Relaxed structures: NbGe2

In NbGe2, one Ge atom in 18 was replaced by Mg, Pt or Au. All runs used one cell of 27 atoms, in which the atoms and the lattice relaxed.

NbGe2 (P3212), relaxed in HSE12:
{"group": "P3_212", "cell": {"a": 4.948, "c": 6.738}, "sites": [["Ge", "3a", 0.1628, 0.3255, "1/3"], ["Ge", "3a", 0.3266, 0.1633, 0], ["Nb", "3a", 0.001, 0.5005, 0]]}

Mg substituting for Ge in NbGe2 (P3212), 1 in 18, relaxed in r2SCAN:
27
Lattice="-2.4843 -4.3195 6.8135 4.9873 0 6.8205 -2.4843 4.3195 6.8135" pbc="T T T"
Nb -1.245 2.144 4.54
Ge -1.263 -0.736 4.551
Ge 1.196 0.678 4.564
Mg -2.484 -2.901 6.814
Ge -0.07 -1.46 6.829
Nb 2.437 -0.04 6.829
Nb -2.484 0.115 6.814
Ge 0.011 1.418 6.823
Ge -2.484 2.927 6.814
Ge 1.227 -0.685 9.068
Ge -1.198 0.714 9.099
Ge 3.782 0.698 9.077
Nb 1.264 2.173 9.091
Ge -1.273 3.65 9.068
Nb -1.167 -2.146 9.201
Nb 1.185 -2.146 11.246
Ge 1.217 0.714 11.349
Ge -1.208 -0.685 11.379
Ge -3.763 0.698 11.371
Nb -1.245 2.173 11.357
Ge 1.292 3.65 11.379
Ge 0.089 -1.46 13.618
Nb -2.419 -0.04 13.618
Ge 0.008 1.418 13.625
Ge 1.281 -0.736 15.897
Ge -1.178 0.678 15.883
Nb 1.263 2.144 15.907

Mg substituting for Ge in NbGe2 (P3212), 1 in 18, relaxed in PBEsol:
27
Lattice="-2.4641 -4.2867 6.7908 4.9509 0 6.7993 -2.4641 4.2867 6.7908" pbc="T T T"
Ge -1.255 -0.732 4.536
Ge 1.195 0.679 4.549
Nb -1.234 2.129 4.527
Mg -2.464 -2.874 6.791
Ge -0.062 -1.449 6.808
Nb 2.423 -0.038 6.805
Nb -2.464 0.108 6.791
Ge 0.012 1.411 6.801
Ge -2.464 2.901 6.791
Ge 1.226 -0.685 9.041
Ge 3.75 0.697 9.05
Ge -1.253 3.616 9.041
Ge -1.194 0.71 9.068
Nb 1.255 2.156 9.062
Nb -1.161 -2.131 9.163
Nb 1.184 -2.131 11.218
Ge -1.204 -0.685 11.34
Ge -3.727 0.697 11.331
Ge 1.216 0.71 11.313
Nb -1.232 2.156 11.319
Ge 1.276 3.616 11.339
Ge 0.085 -1.449 13.573
Nb -2.4 -0.038 13.576
Ge 0.011 1.411 13.58
Ge 1.277 -0.732 15.845
Ge -1.172 0.679 15.832
Nb 1.256 2.129 15.854

Mg substituting for Ge in NbGe2 (P3212), 1 in 18, relaxed in HSE06:
27
Lattice="-2.4767 -4.3023 6.788 4.9655 0 6.7925 -2.4767 4.3023 6.788" pbc="T T T"
Ge -1.259 -0.732 4.533
Ge 1.188 0.673 4.548
Nb -1.244 2.134 4.523
Mg -2.477 -2.881 6.788
Ge -0.065 -1.448 6.804
Nb 2.428 -0.036 6.804
Nb -2.477 0.117 6.788
Ge 0.009 1.415 6.797
Ge -2.477 2.916 6.788
Ge 1.223 -0.682 9.034
Ge 3.766 0.692 9.042
Ge -1.267 3.632 9.034
Ge -1.193 0.709 9.063
Nb 1.261 2.161 9.056
Nb -1.158 -2.14 9.167
Nb 1.17 -2.14 11.201
Ge -1.211 -0.682 11.335
Ge -3.754 0.692 11.327
Ge 1.205 0.709 11.305
Nb -1.249 2.161 11.312
Ge 1.279 3.632 11.334
Ge 0.077 -1.448 13.565
Nb -2.416 -0.036 13.565
Ge 0.003 1.415 13.571
Ge 1.271 -0.732 15.836
Ge -1.176 0.673 15.821
Nb 1.256 2.134 15.846

Pt substituting for Ge in NbGe2 (P3212), 1 in 18, relaxed in r2SCAN:
27
Lattice="-2.4738 -4.3171 6.819 4.9723 0 6.8284 -2.4738 4.3171 6.819" pbc="T T T"
Ge -1.243 -0.69 4.517
Nb -1.222 2.152 4.547
Ge 1.213 0.679 4.579
Pt -2.474 -2.888 6.819
Ge -0.142 -1.497 6.798
Nb -2.474 0.047 6.819
Nb 2.486 -0.028 6.825
Ge 0.001 1.413 6.833
Ge -2.474 3.028 6.819
Ge 1.216 -0.7 9.048
Ge 3.797 0.733 9.046
Ge -1.214 0.705 9.11
Nb 1.253 2.161 9.085
Ge -1.255 3.608 9.111
Nb -1.184 -2.155 9.203
Nb 1.209 -2.155 11.264
Ge -1.192 -0.7 11.419
Ge -3.773 0.733 11.42
Ge 1.239 0.705 11.356
Nb -1.228 2.161 11.381
Ge 1.28 3.608 11.356
Nb -2.461 -0.028 13.641
Ge 0.024 1.413 13.633
Ge 0.167 -1.497 13.668
Ge 1.268 -0.69 15.949
Ge -1.188 0.679 15.887
Nb 1.247 2.152 15.92

Pt substituting for Ge in NbGe2 (P3212), 1 in 18, relaxed in PBEsol:
27
Lattice="-2.4544 -4.2839 6.7976 4.9355 0 6.8078 -2.4544 4.2839 6.7976" pbc="T T T"
Ge -1.237 -0.689 4.504
Nb -1.213 2.135 4.533
Ge 1.209 0.679 4.562
Pt -2.454 -2.862 6.798
Ge -0.126 -1.481 6.78
Nb -2.454 0.04 6.798
Nb 2.471 -0.024 6.801
Ge 0.002 1.406 6.812
Ge -2.454 2.992 6.798
Ge 1.216 -0.698 9.022
Ge 3.765 0.729 9.021
Ge -1.208 0.701 9.081
Nb 1.244 2.144 9.058
Ge -1.239 3.576 9.082
Nb -1.179 -2.138 9.165
Nb 1.206 -2.138 11.238
Ge 1.235 0.701 11.322
Nb -1.217 2.144 11.345
Ge 1.266 3.576 11.321
Ge -1.189 -0.698 11.381
Ge -3.738 0.729 11.382
Ge 0.153 -1.481 13.623
Nb -2.444 -0.024 13.602
Ge 0.025 1.406 13.591
Ge -1.183 0.679 15.841
Ge 1.264 -0.689 15.899
Nb 1.24 2.135 15.87

Pt substituting for Ge in NbGe2 (P3212), 1 in 18, relaxed in HSE06:
27
Lattice="-2.4652 -4.2995 6.7936 4.9526 0 6.8021 -2.4652 4.2995 6.7936" pbc="T T T"
Ge -1.238 -0.688 4.499
Nb -1.219 2.142 4.531
Ge 1.206 0.675 4.561
Pt -2.465 -2.877 6.794
Ge -0.145 -1.488 6.774
Nb 2.471 -0.031 6.798
Nb -2.465 0.051 6.794
Ge 0.002 1.407 6.808
Ge -2.465 3.02 6.794
Ge 1.212 -0.697 9.013
Ge 3.779 0.732 9.008
Nb 1.248 2.153 9.049
Ge -1.21 0.701 9.076
Ge -1.249 3.591 9.077
Nb -1.175 -2.147 9.172
Nb 1.197 -2.147 11.218
Ge 1.232 0.701 11.314
Nb -1.226 2.153 11.34
Ge 1.271 3.591 11.313
Ge -1.19 -0.697 11.377
Ge -3.757 0.732 11.382
Ge 0.167 -1.488 13.615
Nb -2.448 -0.031 13.591
Ge 0.021 1.407 13.581
Ge -1.184 0.675 15.829
Ge 1.26 -0.688 15.89
Nb 1.242 2.142 15.858

Au substituting for Ge in NbGe2 (P3212), 1 in 18, relaxed in r2SCAN:
27
Lattice="-2.4824 -4.3248 6.8169 4.988 0 6.8256 -2.4824 4.3248 6.8169" pbc="T T T"
Ge -1.251 -0.707 4.537
Nb -1.234 2.152 4.543
Ge 1.21 0.675 4.576
Au -2.482 -2.876 6.817
Ge -0.089 -1.466 6.82
Nb 2.466 -0.033 6.833
Nb -2.482 0.084 6.817
Ge 0.007 1.414 6.829
Ge -2.482 2.969 6.817
Ge 1.228 -0.694 9.061
Ge -1.21 0.709 9.105
Ge 3.791 0.708 9.077
Nb 1.259 2.169 9.086
Ge -1.263 3.629 9.093
Nb -1.167 -2.159 9.21
Nb 1.19 -2.159 11.249
Ge -1.205 -0.694 11.398
Ge -3.768 0.708 11.383
Ge 1.233 0.709 11.355
Nb -1.236 2.169 11.373
Ge 1.286 3.629 11.366
Ge 0.112 -1.466 13.639
Nb -2.443 -0.033 13.626
Ge 0.017 1.414 13.631
Ge 1.274 -0.707 15.923
Ge -1.186 0.675 15.883
Nb 1.257 2.152 15.916

Au substituting for Ge in NbGe2 (P3212), 1 in 18, relaxed in PBEsol:
27
Lattice="-2.4624 -4.29 6.7944 4.95 0 6.8038 -2.4624 4.29 6.7944" pbc="T T T"
Ge -1.244 -0.705 4.521
Nb -1.224 2.135 4.529
Ge 1.206 0.676 4.56
Au -2.462 -2.852 6.794
Ge -0.082 -1.457 6.797
Nb 2.449 -0.032 6.807
Nb -2.462 0.077 6.794
Ge 0.007 1.407 6.807
Ge -2.462 2.944 6.794
Ge 1.225 -0.693 9.033
Ge 3.758 0.707 9.046
Ge -1.205 0.705 9.075
Nb 1.249 2.152 9.058
Ge -1.245 3.596 9.065
Nb -1.164 -2.142 9.17
Nb 1.19 -2.142 11.222
Ge -3.733 0.707 11.346
Ge 1.23 0.705 11.318
Nb -1.224 2.152 11.335
Ge 1.271 3.596 11.328
Ge -1.2 -0.693 11.359
Ge 0.108 -1.457 13.595
Nb -2.424 -0.032 13.585
Ge 0.018 1.407 13.586
Ge -1.181 0.676 15.833
Ge 1.269 -0.705 15.871
Nb 1.249 2.135 15.863

Au substituting for Ge in NbGe2 (P3212), 1 in 18, relaxed in HSE12:
27
Lattice="-2.4709 -4.3003 6.7769 4.959 0 6.7834 -2.4709 4.3003 6.7769" pbc="T T T"
Ge -1.244 -0.705 4.511
Ge 1.197 0.668 4.549
Nb -1.232 2.138 4.517
Au -2.471 -2.855 6.777
Ge -0.088 -1.453 6.782
Nb 2.448 -0.033 6.794
Nb -2.471 0.09 6.777
Ge 0.006 1.405 6.788
Ge -2.471 2.956 6.777
Ge 1.22 -0.687 9.005
Ge -1.202 0.704 9.05
Ge 3.769 0.701 9.02
Nb 1.252 2.156 9.031
Ge -1.259 3.609 9.038
Nb -1.152 -2.147 9.162
Nb 1.169 -2.147 11.175
Ge -1.203 -0.687 11.332
Ge -3.752 0.701 11.317
Ge 1.219 0.704 11.287
Nb -1.235 2.156 11.306
Ge 1.276 3.609 11.299
Nb -2.431 -0.033 13.544
Ge 0.011 1.405 13.549
Ge 0.105 -1.453 13.555
Ge 1.261 -0.705 15.827
Ge -1.18 0.668 15.788
Nb 1.249 2.138 15.82

Au substituting for Ge in NbGe2 (P3212), 1 in 18, relaxed in HSE06:
27
Lattice="-2.4741 -4.3073 6.7916 4.9679 0 6.7991 -2.4741 4.3073 6.7916" pbc="T T T"
Ge -1.247 -0.706 4.52
Nb -1.232 2.142 4.527
Ge 1.202 0.671 4.56
Au -2.474 -2.86 6.792
Ge -0.088 -1.459 6.796
Nb 2.453 -0.034 6.808
Nb -2.474 0.089 6.792
Ge 0.006 1.409 6.803
Ge -2.474 2.96 6.792
Ge 1.224 -0.69 9.026
Ge 3.775 0.705 9.04
Ge -1.205 0.706 9.07
Nb 1.254 2.16 9.051
Ge -1.258 3.614 9.059
Nb -1.157 -2.151 9.18
Nb 1.177 -2.151 11.202
Ge -3.755 0.705 11.342
Ge 1.225 0.706 11.312
Nb -1.235 2.16 11.331
Ge 1.278 3.614 11.324
Ge -1.204 -0.69 11.356
Ge 0.108 -1.459 13.586
Nb -2.433 -0.034 13.574
Ge 0.013 1.409 13.579
Ge -1.182 0.671 15.823
Ge 1.267 -0.706 15.862
Nb 1.252 2.142 15.856
